Relaxed structures: W2Mo4C5Si

One point defect at a time was put into W2Mo4C5Si: Si-on-Mo antisite (site 2 of 4); W-on-Mo antisite (site 4 of 4). The perfect cell has 48 atoms. Its lattice was held, and the atoms relaxed.

A neutral Si-on-Mo antisite (site 2 of 4) in W2Mo4C5Si (P3m1), 48-atom cell, relaxed in r2SCAN:
{"group": "P3m1", "cell": {"a": 5.859, "c": 17.872}, "sites": [["C", "1a", 0, 0, 0.0833], ["C", "1a", 0, 0, 0.2417], ["C", "1a", 0, 0, 0.3997], ["C", "1a", 0, 0, 0.7689], ["C", "1a", 0, 0, 0.9245], ["C", "3d", 0.0001, 0.5, 0.2412], ["C", "3d", 0.0001, 0.5001, 0.3993], ["C", "3d", 0.0017, 0.5008, 0.9261], ["C", "3d", 0.5007, 0.0014, 0.083], ["C", "3d", 0.503, 0.0059, 0.7655], ["Mo", "1b", "1/3", "2/3", 0.0038], ["Mo", "1b", "1/3", "2/3", 0.1611], ["Mo", "1b", "1/3", "2/3", 0.4763], ["Mo", "3d", 0.3306, 0.1653, 0.8465], ["Mo", "3d", 0.3328, 0.1664, 0.4777], ["Mo", "3d", 0.3332, 0.1666, 0.1612], ["Mo", "3d", 0.3351, 0.1675, 0.0036], ["Si", "1a", 0, 0, 0.5813], ["Si", "1b", "1/3", "2/3", 0.858], ["Si", "3d", 0.0052, 0.5026, 0.5828], ["W", "1b", "1/3", "2/3", 0.3194], ["W", "1b", "1/3", "2/3", 0.6931], ["W", "3d", 0.3331, 0.1666, 0.3196], ["W", "3d", 0.3344, 0.1672, 0.6898]]}

A neutral Si-on-Mo antisite (site 2 of 4) in W2Mo4C5Si (P3m1), 48-atom cell, relaxed in PBEsol:
{"group": "P3m1", "cell": {"a": 5.82, "c": 17.835}, "sites": [["C", "1a", 0, 0, 0.0833], ["C", "1a", 0, 0, 0.241], ["C", "1a", 0, 0, 0.3992], ["C", "1a", 0, 0, 0.7695], ["C", "1a", 0, 0, 0.925], ["C", "3d", 0, 0.5, 0.399], ["C", "3d", 0.0002, 0.5001, 0.2406], ["C", "3d", 0.5, 0.0001, 0.9266], ["C", "3d", 0.5006, 0.0012, 0.0828], ["C", "3d", 0.5024, 0.0048, 0.7668], ["Mo", "1b", "1/3", "2/3", 0.0035], ["Mo", "1b", "1/3", "2/3", 0.1608], ["Mo", "1b", "1/3", "2/3", 0.4759], ["Mo", "3d", 0.331, 0.1655, 0.8471], ["Mo", "3d", 0.3332, 0.1666, 0.161], ["Mo", "3d", 0.3334, 0.1667, 0.4768], ["Mo", "3d", 0.335, 0.1675, 0.0038], ["Si", "1a", 0, 0, 0.5815], ["Si", "1b", "1/3", "2/3", 0.8562], ["Si", "3d", 0.0048, 0.5024, 0.5828], ["W", "1b", "1/3", "2/3", 0.319], ["W", "1b", "1/3", "2/3", 0.6937], ["W", "3d", 0.3331, 0.1665, 0.3192], ["W", "3d", 0.3341, 0.1671, 0.6907]]}

A neutral W-on-Mo antisite (site 4 of 4) in W2Mo4C5Si (P3m1), 48-atom cell, relaxed in r2SCAN:
{"group": "P3m1", "cell": {"a": 5.859, "c": 17.872}, "sites": [["C", "1a", 0, 0, 0.0832], ["C", "1a", 0, 0, 0.2417], ["C", "1a", 0, 0, 0.3997], ["C", "1a", 0, 0, 0.7668], ["C", "1a", 0, 0, 0.9252], ["C", "3d", 0.0011, 0.5006, 0.2416], ["C", "3d", 0.0012, 0.5006, 0.0833], ["C", "3d", 0.5, 0, 0.7668], ["C", "3d", 0.5001, 0.0001, 0.9251], ["C", "3d", 0.5001, 0.0002, 0.3998], ["Mo", "1b", "1/3", "2/3", 0.0044], ["Mo", "1b", "1/3", "2/3", 0.478], ["Mo", "1b", "1/3", "2/3", 0.847], ["Mo", "3d", 0.3325, 0.1662, 0.162], ["Mo", "3d", 0.3333, 0.1667, 0.4778], ["Mo", "3d", 0.3333, 0.1667, 0.847], ["Mo", "3d", 0.3334, 0.1667, 0.0047], ["Si", "1a", 0, 0, 0.5822], ["Si", "3d", 0.5, 0.0001, 0.5821], ["W", "1b", "1/3", "2/3", 0.162], ["W", "1b", "1/3", "2/3", 0.3205], ["W", "1b", "1/3", "2/3", 0.6895], ["W", "3d", 0.3333, 0.1667, 0.6895], ["W", "3d", 0.3335, 0.1667, 0.3202]]}

A neutral W-on-Mo antisite (site 4 of 4) in W2Mo4C5Si (P3m1), 48-atom cell, relaxed in PBEsol:
{"group": "P3m1", "cell": {"a": 5.82, "c": 17.835}, "sites": [["C", "1a", 0, 0, 0.0831], ["C", "1a", 0, 0, 0.2411], ["C", "1a", 0, 0, 0.3994], ["C", "1a", 0, 0, 0.7677], ["C", "1a", 0, 0, 0.9256], ["C", "3d", 0.0008, 0.5004, 0.2411], ["C", "3d", 0.0009, 0.5004, 0.0832], ["C", "3d", 0.5, 0, 0.7677], ["C", "3d", 0.5001, 0.0001, 0.9255], ["C", "3d", 0.5001, 0.0002, 0.3995], ["Mo", "1b", "1/3", "2/3", 0.0045], ["Mo", "1b", "1/3", "2/3", 0.4771], ["Mo", "1b", "1/3", "2/3", 0.8474], ["Mo", "3d", 0.3326, 0.1663, 0.1617], ["Mo", "3d", 0.3333, 0.1667, 0.477], ["Mo", "3d", 0.3333, 0.1667, 0.8474], ["Mo", "3d", 0.3334, 0.1667, 0.0047], ["Si", "1a", 0, 0, 0.5822], ["Si", "3d", 0.5, 0.0001, 0.5821], ["W", "1b", "1/3", "2/3", 0.1617], ["W", "1b", "1/3", "2/3", 0.32], ["W", "1b", "1/3", "2/3", 0.6903], ["W", "3d", 0.3333, 0.1667, 0.6904], ["W", "3d", 0.3334, 0.1667, 0.3197]]}
